Relaxed structures: Ga5AlP6

Shear strain was applied to Ga5AlP6 between [001] and [010]. The strain is the decrease of the right angle between them, in hundredths of a radian. Indices refer to the conventional cell of the ordered crystal (Cm). On the cubic axes of the simpler crystal in which Al and Ga aren't told apart, [001] is of the type <211> and [010] is of the type <110>. Only the atoms relaxed in the strained cells.

Ga5AlP6 (Cm), relaxed in PBEsol (GPAW):
{"group": "Cm", "cell": {"a": 20.139, "b": 3.879, "c": 6.713, "beta": 109.45}, "sites": [["Al", "2a", 0.3334, 0, 0.9997], ["Ga", "2a", 0.1667, 0, 0.5001], ["Ga", "2a", 0.1667, 0.5, 0.9998], ["Ga", "2a", 0.3334, 0.5, 0.5002], ["Ga", "2a", 0.5, 0, 0.5001], ["Ga", "2a", 0.5, 0.5, 0], ["P", "2a", 0.0417, 0, 0.3751], ["P", "2a", 0.0417, 0.5, 0.8751], ["P", "2a", 0.2083, 0.5, 0.375], ["P", "2a", 0.2088, 0, 0.8755], ["P", "2a", 0.3747, 0.5, 0.8758], ["P", "2a", 0.3748, 0, 0.3736]]}

Ga5AlP6 (Cm), +0.75% shear strain between [001] and [010], relaxed in PBE (VASP):
12
Lattice="0.0144 3.8935 0 -6.7401 -0.025 0.0003 3.3733 1.9592 9.5343" pbc="T T T"
Ga -3.361 1.932 0
Ga 0.014 3.891 0
P -3.369 1.937 2.386
P 0.018 3.896 2.387
Al 1.127 1.948 3.177
Ga -2.233 3.884 3.177
P 1.128 1.953 5.557
P -2.235 3.887 5.562
Ga -1.118 1.94 6.357
Ga 2.258 3.9 6.357
P -1.119 1.944 8.74
P 2.258 3.904 8.739

Ga5AlP6 (Cm), +0.75% shear strain between [001] and [010], relaxed in PBEsol (GPAW):
12
Lattice="0.0158 3.8795 -0.0001 -6.7166 -0.0274 -0.0019 3.3654 1.9532 9.4903" pbc="T T T"
Ga -3.349 1.923 -0.001
Ga 0.016 3.877 0
P -3.359 1.929 2.375
P 0.023 3.882 2.379
Al 1.124 1.941 3.161
Ga -2.223 3.868 3.16
P 1.127 1.947 5.528
P -2.223 3.873 5.536
Ga -1.111 1.932 6.326
Ga 2.253 3.886 6.327
P -1.112 1.938 8.699
P 2.255 3.891 8.699

Ga5AlP6 (Cm), +1.5% shear strain between [001] and [010], relaxed in PBE (VASP):
12
Lattice="0.029 3.8935 0 -6.7401 -0.0502 0.0003 3.3806 1.9718 9.5343" pbc="T T T"
Ga -3.354 1.917 0
Ga 0.029 3.889 0
P -3.362 1.927 2.386
P 0.032 3.898 2.387
Al 1.134 1.95 3.177
Ga -2.219 3.873 3.178
P 1.136 1.959 5.557
P -2.22 3.881 5.562
Ga -1.111 1.934 6.357
Ga 2.273 3.906 6.357
P -1.112 1.942 8.74
P 2.273 3.914 8.739

Ga5AlP6 (Cm), +1.5% shear strain between [001] and [010], relaxed in PBEsol (GPAW):
12
Lattice="0.0304 3.8795 -0.0001 -6.7166 -0.0526 -0.0019 3.3727 1.9658 9.4903" pbc="T T T"
Ga -3.342 1.908 -0.001
Ga 0.03 3.874 0
P -3.352 1.919 2.375
P 0.038 3.884 2.379
Al 1.131 1.943 3.161
Ga -2.208 3.857 3.161
P 1.135 1.954 5.528
P -2.209 3.867 5.536
Ga -1.104 1.926 6.326
Ga 2.268 3.892 6.327
P -1.104 1.936 8.699
P 2.269 3.902 8.699

Ga5AlP6 (Cm), +2.25% shear strain between [001] and [010], relaxed in PBE (VASP):
12
Lattice="0.0436 3.8935 0 -6.7401 -0.0755 0.0003 3.3879 1.9844 9.5343" pbc="T T T"
Ga -3.347 1.902 0
Ga 0.044 3.886 0
P -3.355 1.917 2.386
P 0.047 3.9 2.387
Al 1.141 1.952 3.177
Ga -2.204 3.863 3.178
P 1.143 1.966 5.557
P -2.205 3.875 5.562
Ga -1.103 1.927 6.357
Ga 2.288 3.912 6.357
P -1.105 1.94 8.74
P 2.287 3.924 8.739

Ga5AlP6 (Cm), +2.25% shear strain between [001] and [010], relaxed in PBEsol (GPAW):
12
Lattice="0.0449 3.8795 -0.0001 -6.7166 -0.0778 -0.0019 3.38 1.9784 9.4903" pbc="T T T"
Ga -3.335 1.893 -0.001
Ga 0.045 3.871 0
P -3.344 1.91 2.375
P 0.052 3.887 2.379
Al 1.139 1.945 3.161
Ga -2.194 3.847 3.161
P 1.142 1.96 5.528
P -2.194 3.861 5.536
Ga -1.096 1.919 6.326
Ga 2.282 3.898 6.327
P -1.097 1.934 8.699
P 2.284 3.912 8.699
